Relaxed structures: Ba3Sn5

In Ba3Sn5, one Ba atom in 12 (10-fold site) was replaced by K, Ca or Cs. All runs used one cell of 32 atoms, in which the atoms and the lattice relaxed.

Ba3Sn5 (Cmcm), relaxed in PBEsol:
{"group": "Cmcm", "cell": {"a": 10.904, "b": 8.908, "c": 11.053}, "sites": [["Ba", "4c", 0, 0.145, 0.25], ["Ba", "8e", 0.2066, 0.5, 0], ["Sn", "4c", 0, 0.4546, 0.75], ["Sn", "8f", 0, 0.1965, 0.5604], ["Sn", "8g", 0.1945, 0.2132, 0.75]]}

Ca substituting for Ba (10-fold site) in Ba3Sn5 (Cmcm), 1 in 12, relaxed in r2SCAN:
32
Lattice="0 9.0661 -0.0008 -11.0584 0 0 5.5292 -4.5342 11.1823" pbc="T T T"
Ca -7.692 0 0
Ba -3.266 0 0
Ba -8.756 4.533 0
Ba -2.272 4.533 0
Sn -5.597 2.685 0.668
Sn 0.036 7.349 0.652
Sn -8.889 7.24 2.717
Sn -5.583 0.415 2.764
Ba -0.014 1.367 2.81
Sn -7.695 2.537 2.785
Sn -3.454 2.565 2.769
Sn 0.059 5.065 2.756
Ba -5.531 5.853 2.788
Sn -2.102 7.151 2.786
Sn 0.03 -1.744 4.879
Sn -5.559 2.732 4.882
Ba -2.269 4.541 5.534
Ba -7.799 -0.009 5.648
Ba -3.26 -0.007 5.584
Ba 2.269 4.539 5.598
Sn -0.03 1.8 6.3
Sn -5.499 6.276 6.303
Sn 3.428 -2.619 8.396
Ba -0.002 -1.321 8.393
Sn -5.471 -0.533 8.425
Sn -2.165 1.995 8.397
Sn 2.075 1.967 8.413
Ba -5.543 3.165 8.371
Sn -0.054 4.117 8.417
Sn -3.36 -2.708 8.464
Sn -5.493 -2.817 10.529
Sn -0.068 1.847 10.514

Ca substituting for Ba (10-fold site) in Ba3Sn5 (Cmcm), 1 in 12, relaxed in PBEsol:
32
Lattice="0 8.8519 -0.0152 -10.8529 0 0 5.4264 -4.4448 11.0239" pbc="T T T"
Ca -7.605 0 0
Ba -3.189 0 0
Ba -8.58 4.426 -0.008
Ba -2.241 4.426 -0.008
Sn -5.493 2.606 0.635
Sn 0.041 7.169 0.615
Sn -5.473 0.323 2.721
Sn -7.591 2.464 2.74
Sn -3.35 2.495 2.723
Sn 0.055 4.869 2.708
Ba -5.427 5.663 2.732
Sn -2.102 6.975 2.728
Sn -8.681 7.064 2.683
Ba -0.019 1.294 2.766
Sn 0.029 -1.714 4.831
Sn -5.451 2.657 4.821
Ba -2.233 4.423 5.44
Ba -3.187 -0.019 5.508
Ba 2.239 4.426 5.501
Ba -7.66 -0.016 5.569
Sn -0.025 1.75 6.188
Sn -5.398 6.121 6.178
Ba -5.445 3.113 8.243
Sn -3.255 -2.657 8.326
Sn 3.325 -2.568 8.281
Ba -0.001 -1.256 8.276
Sn -5.371 -0.462 8.3
Sn -2.164 1.943 8.269
Sn 2.076 1.912 8.286
Sn -0.047 4.084 8.287
Sn -5.385 -2.762 10.394
Sn -0.067 1.802 10.374
